Relaxed structures: InTaS2Se2

Biaxial strain was applied to InTaS2Se2 in the (100) plane. Positive strain is tensile. Indices refer to the conventional cell of the ordered crystal (Pm). The atoms and the rest of the lattice relaxed, so that the only stress is the imposed one.

InTaS2Se2 (Pm), -0.5% biaxial strain in the (100) plane, relaxed in PBE+D3(BJ) (VASP):
{"group": "Pm", "cell": {"a": 5.833, "b": 3.598, "c": 6.65, "beta": 91.99}, "sites": [["In", "1b", 0.9733, 0.5, 0.523], ["S", "1a", 0.2481, 0, 0.6848], ["S", "1b", 0.2564, 0.5, 0.1416], ["Se", "1a", 0.753, 0, 0.2999], ["Se", "1b", 0.7315, 0.5, 0.8601], ["Ta", "1a", 0.0377, 0, 0.9905]]}

InTaS2Se2 (Pm), +0.5% biaxial strain in the (100) plane, relaxed in PBE+D3(BJ) (VASP):
{"group": "Pm", "cell": {"a": 5.818, "b": 3.634, "c": 6.717, "beta": 92.63}, "sites": [["In", "1b", 0.9674, 0.5, 0.5271], ["S", "1a", 0.2445, 0, 0.6869], ["S", "1b", 0.258, 0.5, 0.1377], ["Se", "1a", 0.7583, 0, 0.2974], ["Se", "1b", 0.7315, 0.5, 0.8598], ["Ta", "1a", 0.0403, 0, 0.991]]}

InTaS2Se2 (Pm), +1% biaxial strain in the (100) plane, relaxed in PBE+D3(BJ) (VASP):
{"group": "Pm", "cell": {"a": 5.811, "b": 3.652, "c": 6.75, "beta": 92.98}, "sites": [["In", "1b", 0.9649, 0.5, 0.5289], ["S", "1a", 0.2428, 0, 0.6883], ["S", "1b", 0.2587, 0.5, 0.1359], ["Se", "1a", 0.761, 0, 0.2963], ["Se", "1b", 0.7313, 0.5, 0.8594], ["Ta", "1a", 0.0414, 0, 0.9912]]}

InTaS2Se2 (Pm), +1% biaxial strain in the (100) plane, other dimensions held, relaxed in PBE+D3(BJ) (VASP):
{"group": "Pm", "cell": {"a": 5.824, "b": 3.652, "c": 6.751, "beta": 92.32}, "sites": [["In", "1b", 0.9652, 0.5, 0.5287], ["S", "1a", 0.2424, 0, 0.6862], ["S", "1b", 0.2576, 0.5, 0.1341], ["Se", "1a", 0.761, 0, 0.2985], ["Se", "1b", 0.7324, 0.5, 0.8617], ["Ta", "1a", 0.0413, 0, 0.9908]]}
